Relaxed structures: Ni6As2P

Biaxial strain was applied to Ni6As2P in the (0001) plane. Positive strain is tensile. The atoms and the rest of the lattice relaxed, so that the only stress is the imposed one.

Ni6As2P (P-6), +0.75% biaxial strain in the (0001) plane, relaxed in PBEsol (VASP):
{"group": "P-6", "cell": {"a": 5.99, "c": 3.407}, "sites": [["As", "1c", "1/3", "2/3", 0], ["As", "1f", "2/3", "1/3", 0.5], ["Ni", "3j", 0.3993, 0.0749, 0], ["Ni", "3k", 0.0567, 0.7606, 0.5], ["P", "1a", 0, 0, 0]]}

Ni6As2P (P-6), +0.75% biaxial strain in the (0001) plane, relaxed in r2SCAN+rVV10 (VASP):
{"group": "P-6", "cell": {"a": 5.99, "c": 3.423}, "sites": [["As", "1c", "1/3", "2/3", 0], ["As", "1f", "2/3", "1/3", 0.5], ["Ni", "3j", 0.3991, 0.075, 0], ["Ni", "3k", 0.059, 0.7612, 0.5], ["P", "1a", 0, 0, 0]]}

Ni6As2P (P-6), +1.5% biaxial strain in the (0001) plane, relaxed in PBEsol (VASP):
{"group": "P-6", "cell": {"a": 6.035, "c": 3.371}, "sites": [["As", "1c", "1/3", "2/3", 0], ["As", "1f", "2/3", "1/3", 0.5], ["Ni", "3j", 0.3977, 0.0724, 0], ["Ni", "3k", 0.0543, 0.7586, 0.5], ["P", "1a", 0, 0, 0]]}

Ni6As2P (P-6), +2.25% biaxial strain in the (0001) plane, relaxed in PBEsol (VASP):
{"group": "P-6", "cell": {"a": 6.08, "c": 3.331}, "sites": [["As", "1c", "1/3", "2/3", 0], ["As", "1f", "2/3", "1/3", 0.5], ["Ni", "3j", 0.3956, 0.0695, 0], ["Ni", "3k", 0.0521, 0.7558, 0.5], ["P", "1a", 0, 0, 0]]}

Ni6As2P (P-6), +2.25% biaxial strain in the (0001) plane, relaxed in r2SCAN+rVV10 (VASP):
{"group": "P-6", "cell": {"a": 6.079, "c": 3.354}, "sites": [["As", "1c", "1/3", "2/3", 0], ["As", "1f", "2/3", "1/3", 0.5], ["Ni", "3j", 0.3958, 0.0702, 0], ["Ni", "3k", 0.0549, 0.7578, 0.5], ["P", "1a", 0, 0, 0]]}

Ni6As2P (P-6), +2.25% biaxial strain in the (0001) plane, other dimensions held, relaxed in PBEsol (VASP):
{"group": "P-6", "cell": {"a": 6.08, "c": 3.441}, "sites": [["As", "1c", "1/3", "2/3", 0], ["As", "1f", "2/3", "1/3", 0.5], ["Ni", "3j", 0.3984, 0.0732, 0], ["Ni", "3k", 0.0512, 0.7622, 0.5], ["P", "1a", 0, 0, 0]]}
